Sr4ZnIn3 (P4/mmm)

The starting structure is a calculated one from the Alexandria database (agm005949954).

How was it computed?
Structure relaxed by r2SCAN in our DFT code. Also run on that structure: the hybrid HSE06 (our DFT code). Relaxed separately: PBEsol (our DFT code) and the machine-learned potential MACE-MPA-0.

Computing times, on virtual CPUs of a shared AMD EPYC server
Method | k-points | One run
r2SCAN (our DFT code) | 9×9×2 | 45 s on 1 CPU
r2SCAN (VASP) | 9×9×2 | not given
PBEsol (our DFT code) | 9×9×2 | 32 s on 1 CPU
r2SCAN+D4 (our DFT code) | 9×9×2 | 1.8 min on 1 CPU
HSE06 (our DFT code) | 9×9×2 | 46 s on 6 CPUs
MACE-MPA-0 | n/a | under 1 s on 1 CPU
One run is the wall time to compute the 8-atom cell from scratch, at fixed geometry with those k-points, plus any analysis of its bands, orbitals and charges, which differs between methods.

HSE06 tends to make a metal's bands too wide and its moments too large, so a GGA is often nearer to measurement. The density of states is a broadened average over interpolated bands, and can be 20% or more from the value at the Fermi level itself.

Where are the atoms?
The crystal is tetragonal, P4/mmm (No. 123), with a = 3.989 Å, c = 16.352 Å. Its sites are Zn 1c (1/2, 1/2, 0); Sr 2g (0, 0, 0.1168), 2g (0, 0, 0.3738); In 1d (1/2, 1/2, 1/2), 2h (1/2, 1/2, 0.2467).

What is known of its stability?
At 0 K, PBEsol finds no imaginary vibration at the zone centre, though MACE-MPA-0 finds it unstable, with imaginary vibration in a supercell of 32 atoms (down to 34i cm⁻¹).

What does the calculation predict?
Property | r2SCAN | HSE06 | PBEsol | MACE-MPA-0
Formation energy (eV/atom) | −0.439 | n/a | −0.371 | −0.374
Volume per atom (Å³) | 32.52 | n/a | 31.13 | 33.15
Bulk modulus (GPa) | n/a | n/a | 30 | 28
Density of states at E_F (states/eV per atom) | 0.63 | 0.57 | 0.66 | n/a
Highest phonon at Γ (cm⁻¹) | n/a | n/a | 117 | 107

It has no band gap in r2SCAN. It has none in HSE06 either.